Relaxed structures: Sc3InAlN5

Biaxial strain was applied to Sc3InAlN5 in the (001) plane. Positive strain is tensile. Indices refer to the conventional cell of the ordered crystal (Imm2). The atoms and the rest of the lattice relaxed, so that the only stress is the imposed one.

Sc3InAlN5 (Imm2), relaxed in PBE (VASP):
{"group": "Imm2", "cell": {"a": 3.167, "b": 4.522, "c": 15.757}, "sites": [["Al", "2a", 0, 0, 0.4022], ["In", "2a", 0, 0, 0.8008], ["N", "2b", 0, 0.5, 0.1934], ["N", "2b", 0, 0.5, 0.4037], ["N", "2b", 0, 0.5, 0.6021], ["N", "2b", 0, 0.5, 0.8108], ["N", "2b", 0, 0.5, 0.9928], ["Sc", "2a", 0, 0, 0.2008], ["Sc", "2a", 0, 0, 0.5968], ["Sc", "2a", 0, 0, 0.9966]]}

Sc3InAlN5 (Imm2), -1.5% biaxial strain in the (001) plane, relaxed in PBE (VASP):
{"group": "Imm2", "cell": {"a": 3.119, "b": 4.454, "c": 15.884}, "sites": [["Al", "2a", 0, 0, 0.4023], ["In", "2a", 0, 0, 0.8009], ["N", "2b", 0, 0.5, 0.1933], ["N", "2b", 0, 0.5, 0.4038], ["N", "2b", 0, 0.5, 0.602], ["N", "2b", 0, 0.5, 0.8112], ["N", "2b", 0, 0.5, 0.9927], ["Sc", "2a", 0, 0, 0.2006], ["Sc", "2a", 0, 0, 0.5966], ["Sc", "2a", 0, 0, 0.9965]]}

Sc3InAlN5 (Imm2), -0.75% biaxial strain in the (001) plane, relaxed in PBE (VASP):
{"group": "Imm2", "cell": {"a": 3.143, "b": 4.488, "c": 15.819}, "sites": [["Al", "2a", 0, 0, 0.4022], ["In", "2a", 0, 0, 0.8009], ["N", "2b", 0, 0.5, 0.1934], ["N", "2b", 0, 0.5, 0.4038], ["N", "2b", 0, 0.5, 0.602], ["N", "2b", 0, 0.5, 0.811], ["N", "2b", 0, 0.5, 0.9928], ["Sc", "2a", 0, 0, 0.2007], ["Sc", "2a", 0, 0, 0.5967], ["Sc", "2a", 0, 0, 0.9966]]}

Sc3InAlN5 (Imm2), +0.75% biaxial strain in the (001) plane, relaxed in PBE (VASP):
{"group": "Imm2", "cell": {"a": 3.191, "b": 4.556, "c": 15.7}, "sites": [["Al", "2a", 0, 0, 0.4021], ["In", "2a", 0, 0, 0.8007], ["N", "2b", 0, 0.5, 0.1935], ["N", "2b", 0, 0.5, 0.4037], ["N", "2b", 0, 0.5, 0.6021], ["N", "2b", 0, 0.5, 0.8106], ["N", "2b", 0, 0.5, 0.9929], ["Sc", "2a", 0, 0, 0.2009], ["Sc", "2a", 0, 0, 0.5968], ["Sc", "2a", 0, 0, 0.9966]]}

Sc3InAlN5 (Imm2), +1.5% biaxial strain in the (001) plane, relaxed in PBE (VASP):
{"group": "Imm2", "cell": {"a": 3.214, "b": 4.59, "c": 15.646}, "sites": [["Al", "2a", 0, 0, 0.402], ["In", "2a", 0, 0, 0.8007], ["N", "2b", 0, 0.5, 0.1936], ["N", "2b", 0, 0.5, 0.4037], ["N", "2b", 0, 0.5, 0.6022], ["N", "2b", 0, 0.5, 0.8104], ["N", "2b", 0, 0.5, 0.993], ["Sc", "2a", 0, 0, 0.201], ["Sc", "2a", 0, 0, 0.5969], ["Sc", "2a", 0, 0, 0.9967]]}

Sc3InAlN5 (Imm2), +1.5% biaxial strain in the (001) plane, other dimensions held, relaxed in PBE (VASP):
{"group": "Imm2", "cell": {"a": 3.214, "b": 4.59, "c": 15.757}, "sites": [["Al", "2a", 0, 0, 0.402], ["In", "2a", 0, 0, 0.8008], ["N", "2b", 0, 0.5, 0.1935], ["N", "2b", 0, 0.5, 0.4038], ["N", "2b", 0, 0.5, 0.6022], ["N", "2b", 0, 0.5, 0.8106], ["N", "2b", 0, 0.5, 0.993], ["Sc", "2a", 0, 0, 0.2007], ["Sc", "2a", 0, 0, 0.5969], ["Sc", "2a", 0, 0, 0.9965]]}
